Computed properties of Sr5Ca2 (C2/c)

The starting structure is a calculated one from the Alexandria database (agm003288714).

How was it computed?
The geometry is from PBEsol (GPAW, 500 eV cutoff) under symmetry constraints. Single-point runs followed with r2SCAN (VASP). Values from the machine-learned potential PET-OMAD-S follow a separate relaxation.

Computing times, on virtual CPUs of a shared Intel Xeon server
Method | k-points | One run
PBEsol (GPAW) | 5×5×3 | 6.3 min on 8 CPUs
r2SCAN (VASP) | 5×5×3 | not given
v2-sregTM (VASP) | 5×5×3 | not given
PET-OMAD-S | n/a | under 1 s on 1 CPU
One run is the wall time to compute the 14-atom cell from scratch, at fixed geometry with those k-points, plus any analysis of its bands, orbitals and charges, which differs between methods.

The density of states is a broadened average over interpolated bands, and can be 20% or more from the value at the Fermi level itself.

Where are the atoms?
The crystal is monoclinic (C2/c). Its primitive cell in POSCAR format:
Sr5Ca2
1.0
9.1268 -3.5326 -0.0067
9.1268 3.5326 -0.0067
-0.5214 0 10.6188
Ca Sr
4 10
Direct
0.7369 0.4022 0.1081
0.2631 0.5978 0.8919
0.5978 0.2631 0.3919
0.4022 0.7369 0.6081
0.8266 0.1734 0.75
0.1734 0.8266 0.25
0.9681 0.3091 0.4635
0.0319 0.6909 0.5365
0.6909 0.0319 0.0365
0.3091 0.9681 0.9635
0.8795 0.5497 0.823
0.1205 0.4503 0.177
0.4503 0.1205 0.677
0.5497 0.8795 0.323

What is known of its stability?
At 0 K, PET-OMAD-S finds no imaginary vibration at the zone centre.

What does the calculation predict?
Property | PBEsol | PET-OMAD-S | r2SCAN
Formation energy (eV/atom) | 0.015 | 0.015 | n/a
Volume per atom (Å³) | 48.91 | 48.54 | n/a
Bulk modulus (GPa) | n/a | 13 | n/a
Density of states within 0.4 eV of E_F (states/eV per atom) | 1.56 | n/a | 1.41

It has no band gap in PBEsol, and the states at the Fermi level are mainly Sr d and Ca d.